TaNbN (P-3m1)

The starting structure is that of Ta2N (P-3m1), with 1/2 of the Ta replaced by Nb in one ordered arrangement.

Structure relaxed by r2SCAN in our DFT code. Relaxed separately: PBEsol (our DFT code).

Computing times, on virtual CPUs of a shared AMD EPYC server
Method | k-points | One run
r2SCAN (our DFT code) | 13×13×4 | 37 s on 1 CPU
PBEsol (our DFT code) | 13×13×4 | 26 s on 1 CPU
OFR2 (VASP) | 13×13×4 | not given
LAK (VASP) | 13×13×4 | not given
HSE06 (our DFT code) | 11×11×3 | 25 s on 4 CPUs
PBEsol+DMFT (w2dynamics) | 18×18×6 | not given
One run is the wall time to compute the 6-atom cell from scratch, at fixed geometry with those k-points, plus any analysis of its bands, orbitals and charges, which differs between methods. DMFT's k-points and times are for primitive cells, which can have fewer atoms, and one run covers its bands and all the iterations of its loop.

The plasma energy is the unscreened one, from the bands' slopes on the Fermi surface, which was sampled on a fine grid of its own, and not on the k-mesh. It is not the plasmon's energy, which is shifted by transitions between bands. Among metals that have been measured, Drude fits to optical data mostly come within 10% of such values for simple and noble metals. They are up to about 40% lower for transition metals and their compounds, and lower still for strongly correlated ones. The mean over directions is a root mean square. Spin-orbit coupling can matter with Ta: in tests on metals with 5d elements, it lowered the plasma energy by 5% typically and 17% at most. The resistivity is only the part that phonons cause in a perfect, ordered crystal, by the Boltzmann equation with harmonic phonons and no thermal expansion. In tests, half of 74 compounds measured 1.1 to 2 times r2SCAN's value, or 1.2 to 2.1 times PBEsol's, in part from their defects. A quarter measured more, carbides often several times as much, and a few about a third less than was computed. Spin-orbit coupling is left out, and can matter with Ta: in tests with Ta, W, Re, Ir and Pt, leaving it out put the resistivity 4 to 36% low. The mean over directions is the inverse of the mean conductivity, and is near a polycrystal's value.

Method | Formation energy (eV/atom) | Volume per atom (Å³) | Resistivity from phonons at 300 K (mean over directions), in μΩ cm | Drude plasma energy (mean over directions), in eV
r2SCAN | −0.917 | 13.51 | 18.9 | 5.97
PBEsol | −0.945 | 13.32 | 14.3 | 5.86

It has no band gap in r2SCAN, and the states at the Fermi level are mainly Nb d and Ta d. It has none in HSE06 either. Dynamical mean-field theory (PBEsol+DMFT in w2dynamics; U = 3.1 eV and J = 0.48 eV on Nb d; a static U of 6 eV on N p) describes the paramagnet at 600 K. Such results depend on U and J, and some true Mott insulators stay metals. The paramagnet is a Fermi liquid. It has a mass enhancement of 1.1 and no large unscreened d moment.

At 0 K, r2SCAN finds no imaginary vibration in a supercell of 300 atoms, though the machine-learned potential PET-MAD-S 1.6 finds almost no stiffness against one strain.

The crystal is trigonal (P-3m1). Its primitive cell in POSCAR format:
TaNbN
1.0
3.0993 0 0
-1.5497 2.6841 0
0 0 9.7412
N Nb Ta
2 2 2
Direct
0 0 0
0 0 0.5
0.3333 0.6667 0.1264
0.6667 0.3333 0.8736
0.6667 0.3333 0.3734
0.3333 0.6667 0.6266